Relaxed structures: VWN2

In VWN2, every V atom was replaced by Al or Ti. Each began in the structure of VWN2, and the atoms and the lattice relaxed within its symmetry.

VWN2 (P-6m2), relaxed in r2SCAN (VASP):
{"group": "P-6m2", "cell": {"a": 2.804, "c": 16.626}, "sites": [["N", "2i", "2/3", "1/3", 0.0791], ["N", "2i", "2/3", "1/3", 0.2375], ["N", "2i", "2/3", "1/3", 0.4076], ["V", "1a", 0, 0, 0], ["V", "2g", 0, 0, 0.1571], ["W", "1b", 0, 0, 0.5], ["W", "2g", 0, 0, 0.3227]]}

AlWN2 (P-6m2), unstable to distortion according to a learned potential, relaxed in PBEsol (VASP):
{"group": "P-6m2", "cell": {"a": 2.832, "c": 16.453}, "sites": [["Al", "1a", 0, 0, 0], ["Al", "2g", 0, 0, 0.1542], ["N", "2i", "2/3", "1/3", 0.0805], ["N", "2i", "2/3", "1/3", 0.2404], ["N", "2i", "2/3", "1/3", 0.4122], ["W", "1b", 0, 0, 0.5], ["W", "2g", 0, 0, 0.3253]]}

TiWN2 (P-6m2), relaxed in r2SCAN (VASP):
{"group": "P-6m2", "cell": {"a": 2.878, "c": 16.722}, "sites": [["N", "2i", "2/3", "1/3", 0.081], ["N", "2i", "2/3", "1/3", 0.2489], ["N", "2i", "2/3", "1/3", 0.4151], ["Ti", "1a", 0, 0, 0], ["Ti", "2g", 0, 0, 0.1601], ["W", "1b", 0, 0, 0.5], ["W", "2g", 0, 0, 0.329]]}

TiWN2 (P-6m2), relaxed in PBEsol (VASP):
{"group": "P-6m2", "cell": {"a": 2.858, "c": 16.631}, "sites": [["N", "2i", "2/3", "1/3", 0.0812], ["N", "2i", "2/3", "1/3", 0.2477], ["N", "2i", "2/3", "1/3", 0.4144], ["Ti", "1a", 0, 0, 0], ["Ti", "2g", 0, 0, 0.1602], ["W", "1b", 0, 0, 0.5], ["W", "2g", 0, 0, 0.3286]]}

AlWN2 (P-6m2), held on the lattice of VWN2, relaxed in r2SCAN (VASP):
{"group": "P-6m2", "cell": {"a": 2.804, "c": 16.625}, "sites": [["Al", "1a", 0, 0, 0], ["Al", "2g", 0, 0, 0.1532], ["N", "2i", "2/3", "1/3", 0.0784], ["N", "2i", "2/3", "1/3", 0.2346], ["N", "2i", "2/3", "1/3", 0.4114], ["W", "1b", 0, 0, 0.5], ["W", "2g", 0, 0, 0.3227]]}

AlWN2 (P-6m2), held on the lattice of VWN2, relaxed in PBEsol (VASP):
{"group": "P-6m2", "cell": {"a": 2.789, "c": 16.522}, "sites": [["Al", "1a", 0, 0, 0], ["Al", "2g", 0, 0, 0.1533], ["N", "2i", "2/3", "1/3", 0.0796], ["N", "2i", "2/3", "1/3", 0.2382], ["N", "2i", "2/3", "1/3", 0.4116], ["W", "1b", 0, 0, 0.5], ["W", "2g", 0, 0, 0.324]]}
